Computed properties of InSb3SeSTe4 (Pm)

This crystal was modelled from InSb3S2Te4 (Pm; itself made from Sb2Te3 by substitution) by replacing 50% of the S by Se in an ordered pattern.

How was it computed?
We optimised the atoms and lattice with plane-wave HSE06+D3 in VASP, keeping the symmetry. For comparison we relaxed it with r2SCAN+D3(BJ) (VASP) and the machine-learned potential PET-OMAD-S+D3(BJ).

Computing times, on virtual CPUs of a shared AMD EPYC server
Method | k-points | One run
HSE06+D3 (VASP) | 2×4×2 | 6.5 min on 16 CPUs
r2SCAN+D3(BJ) (VASP) | 4×6×3 | 4.7 min on 2 CPUs
r2SCAN+rVV10 (VASP) | 4×6×3 | 8.7 min on 2 CPUs
HLE17 (VASP) | 4×6×3 | 10 min on 1 CPU
HSEsol (VASP) | 2×3×2 | 3.9 min on 8 CPUs
PET-OMAD-S+D3(BJ) | n/a | under 1 s on 1 CPU
One run is the wall time to compute the 10-atom cell from scratch, at fixed geometry with those k-points, plus any analysis of its bands, orbitals and charges, which differs between methods. Semilocal runs correct the energies, forces and stresses of HSE06+D3 (VASP) for a coarse k-mesh, and a single run's time leaves them out.

Spin-orbit coupling is left out of the properties listed below, though the crystal holds Sb and Te. The formation energy's elemental references include the S8 molecule. HSE06+D3 (VASP): In tests on layered crystals, this functional mostly had a layer's own lattice within 1%, but put the layers 2 to 3% too far apart. The HSE06+D3 k-mesh is coarse, which can put its gap about 0.05 eV off.

Where are the atoms?
The crystal is monoclinic (Pm). Its primitive cell in POSCAR format:
InSb3SeSTe4
1.0
7.162 0 0.0035
0 4.1498 0
-2.3986 0 10.1468
Se S In Sb Te
1 1 1 3 4
Direct
0.2175 0 0.6586
0.2821 0.5 0.3222
0.5837 0 0.8068
0.3907 0 0.1982
0.1007 0.5 0.7988
0.9121 0.5 0.1986
0.7986 0 0.3676
0.0004 0 0.9963
0.7039 0.5 0.6501
0.5104 0.5 0.003

In has 1 Se at 2.72 and 5 Te at 2.89 to 3.18 Å.

What is known of its stability?
At 0 K, PET-OMAD-S+D3(BJ) finds no imaginary vibration in a supercell of 80 atoms.

What does the calculation predict?
Property | HSE06+D3 | r2SCAN+D3(BJ) | PET-OMAD-S+D3(BJ)
Band gap (eV) | 0.65 | 0.41 | n/a
Formation energy (eV/atom) | n/a | −0.229 | −0.196
Volume per atom (Å³) | 30.16 | 30.18 | 27.34
Bulk modulus (GPa) | n/a | n/a | 46
Harmonic-mean hole mass (m_e) | n/a | 0.22 | n/a

In HSE06+D3 the gap is indirect. Rev-vdW-DF2 in the program VASP disagrees on the band gap, giving 0.05 eV.